Relaxed structures: Si2C3

The amount of B in Si2C3 was varied, by putting it in place of one C atom (next to 4 Si) in cells of 30 and 10 atoms. In each cell the atoms and the lattice relaxed.

Si2C3 (R-3m), relaxed in PBEsol (VASP):
{"group": "R-3m", "cell": {"a": 2.999, "c": 36.706}, "sites": [["C", "6c", 0, 0, 0.0754], ["C", "6c", 0, 0, 0.3267], ["C", "6c", 0, 0, 0.4783], ["Si", "6c", 0, 0, 0.1266], ["Si", "6c", 0, 0, 0.2753]]}

Si2C3 (R-3m), relaxed in r2SCAN (VASP):
{"group": "R-3m", "cell": {"a": 3.001, "c": 36.674}, "sites": [["C", "6c", 0, 0, 0.0754], ["C", "6c", 0, 0, 0.3264], ["C", "6c", 0, 0, 0.478], ["Si", "6c", 0, 0, 0.1267], ["Si", "6c", 0, 0, 0.2752]]}

B substituting for C (next to 4 Si) in Si2C3 (R-3m), 5.56% B, relaxed in PBEsol (VASP):
30
Lattice="-4.5071 -2.6045 0.0003 -4.5071 2.6045 -0.0003 0 1.7378 -12.3306" pbc="T T T"
C -5.995 0.011 -12.063
C -3.005 -0.016 -12.065
C -4.522 2.615 -12.064
Si -6.011 0.001 -10.186
Si -3.005 0.003 -10.189
Si -4.506 2.605 -10.187
C -4.506 -0.866 -9.538
C -6.011 1.738 -9.538
C -3.005 1.736 -9.536
Si -4.505 -0.866 -7.669
Si -6.012 1.739 -7.669
Si -3.005 1.735 -7.668
C -7.512 0.862 -6.971
C -4.513 0.872 -6.971
C -1.497 0.872 -6.971
C -7.512 0.863 -5.411
C -4.513 0.873 -5.411
C -1.497 0.873 -5.411
Si -6.01 0 -4.664
Si -3.005 0 -4.694
Si -4.507 2.605 -4.664
C -6.009 0.001 -2.794
B -3.005 0.001 -2.798
C -4.507 2.605 -2.795
Si -4.526 -0.88 -2.122
Si -5.991 1.725 -2.122
Si -3.005 1.758 -2.123
C -4.54 -0.888 -0.222
C -7.512 -0.83 -0.222
C -5.977 1.717 -0.223

B substituting for C (next to 4 Si) in Si2C3 (R-3m), 16.7% B, spin-polarized, relaxed in PBEsol (VASP):
10
Lattice="-2.9998 0 0 -1.4999 -2.5979 0 -1.4999 0.866 12.6656" pbc="T T T"
C -3 -1.732 0.355
Si -3 -1.732 2.236
C -3 0 2.883
Si -3 0 4.756
C -1.5 -0.866 5.451
C -4.5 -0.866 7.007
Si -3 -1.732 7.759
B -3 -1.732 9.725
Si -3 0 10.629
C -3 0 12.526

B substituting for C (next to 4 Si) in Si2C3 (R-3m), 16.7% B, spin-polarized, relaxed in r2SCAN (VASP):
10
Lattice="-3.0072 0 0 -1.5036 -2.6043 0 -1.5036 0.8681 12.6478" pbc="T T T"
C -3.007 -1.736 0.365
Si -3.007 -1.736 2.241
C -3.007 0 2.879
Si -3.007 0 4.755
C -1.504 -0.868 5.43
C -4.511 -0.868 7.011
Si -3.007 -1.736 7.738
B -3.007 -1.736 9.708
Si -3.007 0 10.612
C -3.007 0 12.5
